Tetragonal Mg2PdIn from first principles

This crystal was modelled from Mg2AuIn (Cmmm) by replacing Au by Pd.

The geometry is from r2SCAN (our DFT code, 500 eV cutoff) under symmetry constraints. Values from PBEsol (our DFT code) follow a separate relaxation.

Computing times, on virtual CPUs of a shared AMD EPYC server
Method | k-points | One run
r2SCAN (our DFT code) | 7×7×10 | 26 s on 1 CPU
r2SCAN (VASP) | 7×7×10 | not given
PBEsol (our DFT code) | 7×7×10 | 15 s on 1 CPU
r2SCAN+rVV10 (our DFT code) | 7×7×10 | 19 s on 1 CPU
HSE06 (VASP) | 8×8×10 | not given
One run is the wall time to compute the 4-atom cell from scratch, at fixed geometry with those k-points, plus any analysis of its bands, orbitals and charges, which differs between methods. HSE06 (VASP) takes its exact exchange from every second k-point along each axis.

The cell's proportions changed by 33% as it relaxed. The plasma energy is the unscreened one, from the bands' slopes on the Fermi surface, which was sampled on a fine grid of its own, and not on the k-mesh. It is not the plasmon's energy, which is shifted by transitions between bands. Among metals that have been measured, Drude fits to optical data mostly come within 10% of such values for simple and noble metals. They are up to about 40% lower for transition metals and their compounds, and lower still for strongly correlated ones. The mean over directions is a root mean square. The product ρλ of resistivity and mean free path follows from the Fermi surface alone, which was sampled on a fine grid of its own, and not on the k-mesh. It assumes one mean free path λ for all electrons, and gives neither ρ nor λ by itself. The smaller it is, the less resistivity a thin film's or wire's surfaces add. As a guide to real films it is rough: among metals that have been measured, fits to resistivity against thickness match it for some, and are larger for most, at times tenfold. The mean over directions is a harmonic one.

The crystal is tetragonal (P4/mmm). Its primitive cell in POSCAR format:
Mg2PdIn
1.0
3.126 -3.126 0
3.126 3.126 0
0 0 3.7918
Mg In Pd
2 1 1
Direct
0 0.5 0
0.5 0 0
0 0 0.5
0.5 0.5 0.5

Property | Method and value
Formation energy (eV/atom) | r2SCAN gives −0.400, PBEsol gives −0.378
Volume per atom (Å³) | r2SCAN gives 18.53, PBEsol gives 18.26
Drude plasma energy (mean over directions), in eV | r2SCAN gives 7.42, PBEsol gives 7.34
Resistivity times mean free path, ρλ (mean over directions), in 10⁻¹⁶ Ω m² | r2SCAN gives 10.36, PBEsol gives 10.15

It has no band gap in r2SCAN. It has none in HSE06 either. The hybrid HSE06 in our DFT code has no result, as it relaxes the parent to another structure. The hybrid HISS in our DFT code has no result, as its relaxation didn't settle in 14 steps.

At 0 K, PBEsol finds an imaginary vibration in a supercell of 144 atoms, which may only come from too few k-points, though local-orbital LDA in the program SIESTA finds no imaginary vibration at the zone centre.